Relaxed structures: WMoO6

Sheets with different numbers of (001) layers were taken from layered WMoO6, stacked as in the bulk. Indices refer to the conventional cell of the ordered crystal (Pmc21). Each sheet stands free in vacuum, and its atoms and in-plane lattice relaxed.

A sheet of WMoO6 (Pmc21), 1 layer, relaxed in rVV10:
8
Lattice="3.8552 0 0 0 3.7325 0 0 0 19.3898" pbc="T T F"
O 0.858 0 6.477
Mo 0.749 0 8.16
O 2.838 0 8.432
O 0.988 1.866 8.706
O 0.967 0 10.67
O 2.964 1.866 10.943
W 1.141 1.866 11.217
O 1.074 1.866 12.92

A sheet of WMoO6 (Pmc21), 2 layers, relaxed in rVV10:
16
Lattice="3.8659 0 0 0 3.7379 0 0 0 26.4833" pbc="T T F"
O 0.858 0 6.46
Mo 0.74 0 8.143
O 2.842 0 8.407
O 0.986 1.869 8.688
O 0.97 0 10.632
O 2.972 1.869 10.905
W 1.156 1.869 11.173
O 1.078 1.869 12.879
O 3.009 0 13.612
Mo 3.128 0 15.298
O 1.022 0 15.563
O 2.879 1.869 15.838
O 2.895 0 17.783
O 0.893 1.869 18.061
W 2.713 1.869 18.327
O 2.787 1.869 20.031

A sheet of WMoO6 (Pmc21), 3 layers, relaxed in rVV10:
24
Lattice="3.8687 0 0 0 3.7405 0 0 0 33.5767" pbc="T T F"
O 0.86 0 6.458
Mo 0.74 0 8.141
O 2.845 0 8.402
O 0.987 1.87 8.683
O 0.972 0 10.625
O 2.975 1.87 10.898
W 1.159 1.87 11.165
O 1.08 1.87 12.87
O 3.012 0 13.591
Mo 3.135 0 15.277
O 1.025 0 15.538
O 2.883 1.87 15.817
O 2.898 0 17.746
O 0.894 1.87 18.022
W 2.709 1.87 18.287
O 2.79 1.87 19.992
O 0.858 0 20.714
Mo 0.736 0 22.4
O 2.846 0 22.664
O 0.986 1.87 22.939
O 0.97 0 24.881
O 2.974 1.87 25.159
W 1.154 1.87 25.424
O 1.078 1.87 27.127
